Relaxed structures: Ca3PtAl3Sn2

The outermost plane of Ca on both faces of a (10-10) film of Ca3PtAl3Sn2 was replaced by Li, Mg or Sr. The film has 18 atoms in its cell. They relaxed, at the in-plane lattice that an earlier step gave it.

A (10-10) film of Ca3PtAl3Sn2, about 12 Å thick (on the ordered crystal's own axes), relaxed in PBEsol:
18
Lattice="7.2237 0 0 0 4.3792 0 0 0 24.3922" pbc="T T F"
Ca 2.256 0 6.532
Sn 7.187 2.19 6.768
Al 4.503 2.19 7.854
Ca 6.598 0 9.01
Al 1.962 2.19 8.994
Pt 3.593 0 9.08
Al 4.354 2.19 10.508
Sn 7.184 2.19 11.156
Ca 2.094 0 11.615
Ca 5.705 0 12.777
Sn 3.572 2.19 13.236
Al 0.742 2.19 13.884
Pt 7.205 0 15.312
Ca 2.986 0 15.382
Al 5.574 2.19 15.398
Al 0.891 2.19 16.538
Sn 3.575 2.19 17.624
Ca 5.868 0 17.86

A (10-10) film of Ca3PtAl3Sn2, about 12 Å thick (on the ordered crystal's own axes), with Li for the outermost Ca, relaxed in PBEsol:
18
Lattice="7.2237 0 0 0 4.3792 0 0 0 24.3285" pbc="T T F"
Sn 7.204 2.19 6.716
Li 2.119 0 6.88
Al 4.486 2.19 7.828
Al 1.967 2.19 8.891
Pt 3.62 0 9.011
Ca 6.588 0 8.968
Al 4.364 2.19 10.485
Sn 0.015 2.19 11.105
Ca 2.145 0 11.578
Ca 5.756 0 12.751
Sn 3.627 2.19 13.223
Al 0.752 2.19 13.843
Pt 0.008 0 15.317
Ca 2.976 0 15.361
Al 5.579 2.19 15.437
Al 0.874 2.19 16.5
Li 5.731 0 17.449
Sn 3.592 2.19 17.613

A (10-10) film of Ca3PtAl3Sn2, about 12 Å thick (on the ordered crystal's own axes), with Mg for the outermost Ca, relaxed in PBEsol:
18
Lattice="7.2237 0 0 0 4.3792 0 0 0 24.3285" pbc="T T F"
Sn 0.075 2.19 6.724
Mg 2.025 0 6.908
Al 4.53 2.19 7.812
Pt 3.626 0 8.973
Ca 6.603 0 8.975
Al 1.949 2.19 9.002
Al 4.362 2.19 10.465
Sn 7.21 2.19 11.131
Ca 2.128 0 11.572
Ca 5.74 0 12.756
Sn 3.598 2.19 13.198
Al 0.75 2.19 13.863
Al 5.561 2.19 15.327
Pt 0.014 0 15.355
Ca 2.991 0 15.353
Al 0.918 2.19 16.517
Mg 5.636 0 17.421
Sn 3.687 2.19 17.604

A (10-10) film of Ca3PtAl3Sn2, about 12 Å thick (on the ordered crystal's own axes), with Sr for the outermost Ca, relaxed in PBEsol:
18
Lattice="7.2237 0 0 0 4.3792 0 0 0 24.3285" pbc="T T F"
Sr 2.335 0 6.284
Sn 7.119 2.19 6.718
Al 4.501 2.19 7.84
Al 1.971 2.19 8.948
Ca 6.602 0 8.979
Pt 3.587 0 9.07
Al 4.353 2.19 10.486
Sn 7.177 2.19 11.117
Ca 2.085 0 11.587
Ca 5.697 0 12.741
Sn 3.565 2.19 13.212
Al 0.741 2.19 13.842
Ca 2.99 0 15.35
Pt 7.199 0 15.259
Al 5.583 2.19 15.381
Al 0.889 2.19 16.489
Sn 3.507 2.19 17.611
Sr 5.947 0 18.044
